Relaxed structures: Ag

Superlattices of Ag and Al were built with (11-20) interfaces. Each has n planes of Ag and then n of Al, and n was varied. Each stands free: its atoms and lattice relaxed, so the two kinds of layer share one in-plane lattice. The two pure crystals are given unstrained, in the same structure.

AlAg (Pmma), 1 + 1 superlattice, relaxed in r2SCAN (VASP):
{"group": "Pmma", "cell": {"a": 9.442, "b": 2.836, "c": 4.895}, "sites": [["Ag", "2d", 0, 0.5, 0.5], ["Ag", "2f", 0.25, 0.5, 0.8434], ["Al", "2a", 0, 0, 0], ["Al", "2e", 0.25, 0, 0.3398]]}

AlAg (Pmma), 1 + 1 superlattice, relaxed in PBEsol (VASP):
{"group": "Pmma", "cell": {"a": 9.665, "b": 2.813, "c": 4.767}, "sites": [["Ag", "2d", 0, 0.5, 0.5], ["Ag", "2f", 0.25, 0.5, 0.8498], ["Al", "2a", 0, 0, 0], ["Al", "2e", 0.25, 0, 0.3503]]}

AlAg (Pmma), 1 + 1 superlattice, relaxed in WC (GPAW):
{"group": "Pmma", "cell": {"a": 9.761, "b": 2.815, "c": 4.752}, "sites": [["Ag", "2d", 0, 0.5, 0.5], ["Ag", "2f", 0.25, 0.5, 0.8504], ["Al", "2a", 0, 0, 0], ["Al", "2e", 0.25, 0, 0.3511]]}

AlAg (Pbcm), 2 + 2 superlattice, relaxed in r2SCAN (VASP):
{"group": "Pbcm", "cell": {"a": 5.509, "b": 4.948, "c": 9.586}, "sites": [["Ag", "4c", 0.358, 0.75, 0], ["Ag", "4d", 0.3579, 0.1369, 0.75], ["Al", "4c", 0.1317, 0.25, 0], ["Al", "4d", 0.1347, 0.6309, 0.75]]}

AlAg (Pbcm), 2 + 2 superlattice, relaxed in PBEsol (VASP):
{"group": "Pbcm", "cell": {"a": 5.44, "b": 4.955, "c": 9.588}, "sites": [["Ag", "4c", 0.3581, 0.75, 0], ["Ag", "4d", 0.3578, 0.1387, 0.75], ["Al", "4c", 0.1357, 0.25, 0], ["Al", "4d", 0.138, 0.6364, 0.75]]}

AlAg (Pbcm), 2 + 2 superlattice, relaxed in WC (SIESTA):
{"group": "Pbcm", "cell": {"a": 5.494, "b": 4.977, "c": 9.607}, "sites": [["Ag", "4c", 0.3595, 0.75, 0], ["Ag", "4d", 0.3592, 0.1354, 0.75], ["Al", "4c", 0.1344, 0.25, 0], ["Al", "4d", 0.137, 0.6327, 0.75]]}

AlAg (Pmma), 3 + 3 superlattice, relaxed in r2SCAN (VASP):
{"group": "Pmma", "cell": {"a": 9.385, "b": 8.306, "c": 5.07}, "sites": [["Ag", "2b", 0, 0.5, 0], ["Ag", "2f", 0.25, 0.5, 0.6357], ["Ag", "4h", 0, 0.3189, 0.5], ["Ag", "4k", 0.25, 0.3218, 0.143], ["Al", "2c", 0, 0, 0.5], ["Al", "2e", 0.25, 0, 0.1435], ["Al", "4g", 0, 0.1667, 0], ["Al", "4k", 0.25, 0.1667, 0.652]]}

AlAg (Pmma), 3 + 3 superlattice, relaxed in PBEsol (VASP):
{"group": "Pmma", "cell": {"a": 9.368, "b": 8.225, "c": 5.064}, "sites": [["Ag", "2b", 0, 0.5, 0], ["Ag", "2f", 0.25, 0.5, 0.6383], ["Ag", "4h", 0, 0.3207, 0.5], ["Ag", "4k", 0.25, 0.3235, 0.1441], ["Al", "2c", 0, 0, 0.5], ["Al", "2e", 0.25, 0, 0.1393], ["Al", "4g", 0, 0.1698, 0], ["Al", "4k", 0.25, 0.1695, 0.6481]]}

AlAg (Pmma), 3 + 3 superlattice, relaxed in WC (SIESTA):
{"group": "Pmma", "cell": {"a": 9.403, "b": 8.294, "c": 5.08}, "sites": [["Ag", "2b", 0, 0.5, 0], ["Ag", "2f", 0.25, 0.5, 0.6414], ["Ag", "4h", 0, 0.322, 0.5], ["Ag", "4k", 0.25, 0.3245, 0.1462], ["Al", "2c", 0, 0, 0.5], ["Al", "2e", 0.25, 0, 0.14], ["Al", "4g", 0, 0.1689, 0], ["Al", "4k", 0.25, 0.1684, 0.6488]]}

Al (P63/mmc), relaxed in WC (GPAW):
{"group": "P6_3/mmc", "cell": {"a": 2.842, "c": 9.345}, "sites": [["Al", "2a", 0, 0, 0], ["Al", "2c", "1/3", "2/3", 0.25]]}
